Relaxed structures: NbWSn2Se8

In NbWSn2Se8 at 6 GPa, every Se atom was replaced by S or Te. Each began in the structure of NbWSn2Se8, and the atoms and the lattice relaxed at 6 GPa within its symmetry.

NbWSn2Se8 (P3m1), at 6 GPa, relaxed in rev-vdW-DF2 (VASP):
{"group": "P3m1", "cell": {"a": 3.492, "c": 23.75}, "sites": [["Nb", "1b", "1/3", "2/3", 0.1262], ["Se", "1b", "1/3", "2/3", 0.2993], ["Se", "1b", "1/3", "2/3", 0.4516], ["Se", "1b", "1/3", "2/3", 0.8083], ["Se", "1b", "1/3", "2/3", 0.9432], ["Se", "1c", "2/3", "1/3", 0.0566], ["Se", "1c", "2/3", "1/3", 0.1942], ["Se", "1c", "2/3", "1/3", 0.5473], ["Se", "1c", "2/3", "1/3", 0.699], ["Sn", "1b", "1/3", "2/3", 0.6246], ["Sn", "1c", "2/3", "1/3", 0.374], ["W", "1c", "2/3", "1/3", 0.8757]]}

NbWSn2S8 (P3m1), at 6 GPa, relaxed in rev-vdW-DF2 (VASP):
{"group": "P3m1", "cell": {"a": 3.355, "c": 22.687}, "sites": [["Nb", "1b", "1/3", "2/3", 0.1254], ["S", "1b", "1/3", "2/3", 0.3012], ["S", "1b", "1/3", "2/3", 0.4468], ["S", "1b", "1/3", "2/3", 0.8095], ["S", "1b", "1/3", "2/3", 0.9417], ["S", "1c", "2/3", "1/3", 0.0571], ["S", "1c", "2/3", "1/3", 0.1924], ["S", "1c", "2/3", "1/3", 0.5529], ["S", "1c", "2/3", "1/3", 0.6981], ["Sn", "1b", "1/3", "2/3", 0.6254], ["Sn", "1c", "2/3", "1/3", 0.3739], ["W", "1c", "2/3", "1/3", 0.8756]]}

NbWSn2Te8 (P3m1), at 6 GPa, relaxed in rev-vdW-DF2 (VASP):
{"group": "P3m1", "cell": {"a": 3.456, "c": 28.816}, "sites": [["Nb", "1b", "1/3", "2/3", 0.1158], ["Sn", "1b", "1/3", "2/3", 0.633], ["Sn", "1c", "2/3", "1/3", 0.3666], ["Te", "1b", "1/3", "2/3", 0.283], ["Te", "1b", "1/3", "2/3", 0.4522], ["Te", "1b", "1/3", "2/3", 0.8208], ["Te", "1b", "1/3", "2/3", 0.9483], ["Te", "1c", "2/3", "1/3", 0.0501], ["Te", "1c", "2/3", "1/3", 0.1822], ["Te", "1c", "2/3", "1/3", 0.5474], ["Te", "1c", "2/3", "1/3", 0.716], ["W", "1c", "2/3", "1/3", 0.8846]]}
